Relaxed structures: NbPt6In

In NbPt6In, one Nb atom in 4 was replaced by Sc or W. All runs used one cell of 32 atoms, in which the atoms and the lattice relaxed.

NbPt6In (P4/mmm), relaxed in r2SCAN:
{"group": "P4/mmm", "cell": {"a": 3.997, "c": 7.976}, "sites": [["In", "1b", 0, 0, 0.5], ["Nb", "1a", 0, 0, 0], ["Pt", "1c", 0.5, 0.5, 0], ["Pt", "1d", 0.5, 0.5, 0.5], ["Pt", "4i", 0, 0.5, 0.2389]]}

NbPt6In (P4/mmm), relaxed in PBEsol:
{"group": "P4/mmm", "cell": {"a": 3.973, "c": 7.944}, "sites": [["In", "1b", 0, 0, 0.5], ["Nb", "1a", 0, 0, 0], ["Pt", "1c", 0.5, 0.5, 0], ["Pt", "1d", 0.5, 0.5, 0.5], ["Pt", "4i", 0, 0.5, 0.2391]]}

NbPt6In (P4/mmm), relaxed in HSE06:
{"group": "P4/mmm", "cell": {"a": 3.985, "c": 7.957}, "sites": [["In", "1b", 0, 0, 0.5], ["Nb", "1a", 0, 0, 0], ["Pt", "1c", 0.5, 0.5, 0], ["Pt", "1d", 0.5, 0.5, 0.5], ["Pt", "4i", 0, 0.5, 0.2381]]}

NbPt6In (P4/mmm), relaxed in HSE03:
{"group": "P4/mmm", "cell": {"a": 3.989, "c": 7.961}, "sites": [["In", "1b", 0, 0, 0.5], ["Nb", "1a", 0, 0, 0], ["Pt", "1c", 0.5, 0.5, 0], ["Pt", "1d", 0.5, 0.5, 0.5], ["Pt", "4i", 0, 0.5, 0.2381]]}

Sc substituting for Nb in NbPt6In (P4/mmm), 1 in 4, relaxed in r2SCAN:
{"group": "I4/mmm", "cell": {"a": 7.99, "c": 15.966}, "sites": [["In", "4d", 0, 0.5, 0.25], ["In", "4e", 0, 0, 0.2481], ["Nb", "2b", 0, 0, 0.5], ["Nb", "4c", 0, 0.5, 0], ["Pt", "8f", 0.25, 0.25, 0.25], ["Pt", "8h", 0.2477, 0.2477, 0.5], ["Pt", "16n", 0, 0.2492, 0.38], ["Pt", "16n", 0, 0.2533, 0.1205], ["Sc", "2a", 0, 0, 0]]}

Sc substituting for Nb in NbPt6In (P4/mmm), 1 in 4, relaxed in PBEsol:
{"group": "I4/mmm", "cell": {"a": 7.944, "c": 15.884}, "sites": [["In", "4d", 0, 0.5, 0.25], ["In", "4e", 0, 0, 0.2482], ["Nb", "2b", 0, 0, 0.5], ["Nb", "4c", 0, 0.5, 0], ["Pt", "8f", 0.25, 0.25, 0.25], ["Pt", "8h", 0.2477, 0.2477, 0.5], ["Pt", "16n", 0, 0.2493, 0.3799], ["Pt", "16n", 0, 0.253, 0.1205], ["Sc", "2a", 0, 0, 0]]}

Sc substituting for Nb in NbPt6In (P4/mmm), 1 in 4, relaxed in HSE06:
{"group": "I4/mmm", "cell": {"a": 7.969, "c": 15.926}, "sites": [["In", "4d", 0, 0.5, 0.25], ["In", "4e", 0, 0, 0.248], ["Nb", "2b", 0, 0, 0.5], ["Nb", "4c", 0, 0.5, 0], ["Pt", "8f", 0.25, 0.25, 0.25], ["Pt", "8h", 0.2473, 0.2473, 0.5], ["Pt", "16n", 0, 0.2491, 0.3802], ["Pt", "16n", 0, 0.2537, 0.1203], ["Sc", "2a", 0, 0, 0]]}

W substituting for Nb in NbPt6In (P4/mmm), 1 in 4, relaxed in r2SCAN:
{"group": "I4/mmm", "cell": {"a": 7.979, "c": 15.98}, "sites": [["In", "4d", 0, 0.5, 0.25], ["In", "4e", 0, 0, 0.2509], ["Nb", "2b", 0, 0, 0.5], ["Nb", "4c", 0, 0.5, 0], ["Pt", "8f", 0.25, 0.25, 0.25], ["Pt", "8h", 0.2488, 0.2488, 0], ["Pt", "16n", 0, 0.248, 0.1187], ["Pt", "16n", 0, 0.2507, 0.3806], ["W", "2a", 0, 0, 0]]}

W substituting for Nb in NbPt6In (P4/mmm), 1 in 4, relaxed in PBEsol:
{"group": "I4/mmm", "cell": {"a": 7.934, "c": 15.903}, "sites": [["In", "4d", 0, 0.5, 0.25], ["In", "4e", 0, 0, 0.2508], ["Nb", "2b", 0, 0, 0.5], ["Nb", "4c", 0, 0.5, 0], ["Pt", "8f", 0.25, 0.25, 0.25], ["Pt", "8h", 0.2489, 0.2489, 0], ["Pt", "16n", 0, 0.2482, 0.1189], ["Pt", "16n", 0, 0.2506, 0.3805], ["W", "2a", 0, 0, 0]]}

W substituting for Nb in NbPt6In (P4/mmm), 1 in 4, relaxed in HSE06:
{"group": "I4/mmm", "cell": {"a": 7.959, "c": 15.928}, "sites": [["In", "4d", 0, 0.5, 0.25], ["In", "4e", 0, 0, 0.2509], ["Nb", "2b", 0, 0, 0.5], ["Nb", "4c", 0, 0.5, 0], ["Pt", "8f", 0.25, 0.25, 0.25], ["Pt", "8h", 0.2486, 0.2486, 0], ["Pt", "16n", 0, 0.248, 0.1184], ["Pt", "16n", 0, 0.2507, 0.3811], ["W", "2a", 0, 0, 0]]}

W substituting for Nb in NbPt6In (P4/mmm), 1 in 4, relaxed in HSE03:
{"group": "I4/mmm", "cell": {"a": 7.966, "c": 15.939}, "sites": [["In", "4d", 0, 0.5, 0.25], ["In", "4e", 0, 0, 0.2509], ["Nb", "2b", 0, 0, 0.5], ["Nb", "4c", 0, 0.5, 0], ["Pt", "8f", 0.25, 0.25, 0.25], ["Pt", "8h", 0.2487, 0.2487, 0], ["Pt", "16n", 0, 0.248, 0.1184], ["Pt", "16n", 0, 0.2507, 0.3811], ["W", "2a", 0, 0, 0]]}
